Relaxed structures: GeSc2S2Te2

Biaxial strain was applied to a sheet of GeSc2S2Te2 in its plane. Positive strain is tensile. Only the atoms relaxed in the strained cells.

A sheet of GeSc2S2Te2, relaxed in PBEsol (Quantum ESPRESSO):
7
Lattice="-3.8156 0 0 1.9078 -3.3044 0 0 0 22.68" pbc="T T F"
Te 0 0 6.203
Ge -1.908 -1.101 7.764
Te 0 -2.203 10.022
Sc 0 0 11.815
S -1.908 -1.101 13.274
Sc 0 -2.203 14.922
S 0 0 16.078

A sheet of GeSc2S2Te2, -1% biaxial strain in its plane, relaxed in PBEsol (Quantum ESPRESSO):
7
Lattice="-3.7764 0 0 1.8882 -3.2705 0 0 0 22.68" pbc="T T F"
Te 0 0 6.171
Ge -1.888 -1.09 7.746
Te 0 -2.18 10.005
Sc 0 0 11.814
S -1.888 -1.09 13.284
Sc 0 -2.18 14.939
S 0 0 16.119

A sheet of GeSc2S2Te2, +1% biaxial strain in its plane, relaxed in PBEsol (Quantum ESPRESSO):
7
Lattice="-3.8527 0 0 1.9264 -3.3365 0 0 0 22.68" pbc="T T F"
Te 0 0 6.238
Ge -1.926 -1.112 7.784
Te 0 -2.224 10.037
Sc 0 0 11.816
S -1.926 -1.112 13.262
Sc 0 -2.224 14.903
S 0 0 16.037

A sheet of GeSc2S2Te2, +2% biaxial strain in its plane, relaxed in PBEsol (Quantum ESPRESSO):
7
Lattice="-3.8908 0 0 1.9454 -3.3696 0 0 0 22.68" pbc="T T F"
Te 0 0 6.268
Ge -1.945 -1.123 7.8
Te 0 -2.246 10.054
Sc 0 0 11.818
S -1.945 -1.123 13.252
Sc 0 -2.246 14.888
S 0 0 15.997
